Tetragonal PrLaCo4P4 from first principles

The starting structure is Materials Project mp-1222832.

VASP relaxed the atoms and the lattice in PBE, with PBE PAW potentials (P, Co, La, Pr_3), a 520 eV cutoff, Gaussian smearing of 0.1 eV and 7×7×3 k-points along the computed cell's own vectors. The spins are collinear and spin–orbit coupling is left out, so no moment has an orbital part. An atom's moment is the part within a sphere round it, so the atoms' moments needn't add up to the cell's. In a test, such moments on V to Ni lay typically 0.2 to 0.4 μB from measured ordered moments. In a test, a search of spin orders like the one below ended with antiparallel spins for three in four known antiferromagnets, and with parallel ones for seven in eight ferromagnets.

Computing times, on virtual CPUs of a shared Intel Xeon server
Method | k-points | Work | Runs | Total CPU time
PBE (VASP) | 7×7×3 | 1 cell of 10 atoms, relaxed | 6 | 77 min
A total includes any relaxation, mostly from another method's geometry, and further runs for band edges, spin states, other properties or references, whose cells and meshes can differ.

The 4f electrons of Pr are frozen in the core, as in Pr³⁺, so no computed moment includes theirs. By Hund's rules the free ion has 3.2 μB, from spin and orbit together, and a crystal's field can lower that. The PBE formation energy is against the pure elements, each relaxed by the same method, and has no fitted corrections. In a test on known compounds, such values lay typically 0.05 eV per atom from measured enthalpies, and over 0.18 in one case of ten. It doesn't show whether the crystal is stable against other compounds.

The crystal is tetragonal (P4/mmm). Its 10-atom cell in POSCAR format:
PrLaCo4P4
1.0
3.81 0 0
0 3.81 0
0 0 10.8667
P Co La Pr
4 4 1 1
Direct
0.5 0.5 0.1412
0 0 0.6491
0 0 0.3509
0.5 0.5 0.8588
0.5 0 0.246
0 0.5 0.754
0 0.5 0.246
0.5 0 0.754
0.5 0.5 0.5
0 0 0

Spin moments in μB, without the 4f electrons of Pr, in the same order of atoms:
PBE: 0.02 0.01 0.01 0.02 0.53 0.53 0.53 0.53 0.01 0.02

Property | Method and value
Net spin moment of the 10-atom cell, without the 4f electrons of Pr | PBE gives 2.18 μB
Formation energy | PBE gives −0.999 eV/atom
Volume | PBE gives 15.77 Å³ per atom

In PBE the state given has parallel spins, and no gap or one of under 0.1 eV. Its spins started with sizes of 2.5 μB on Co. The crystal was first relaxed from a start with parallel spins, and two other patterns of signs were then tried at that geometry. The first state is the one given. The nearest other had antiparallel spins that cancel, and lay within 1 meV per atom of Co of it, above or below. So small a difference leaves the true order open. The relaxation kept the symmetry of the atoms and their starting spins. Any distortions of under 0.02 Å were then averaged out.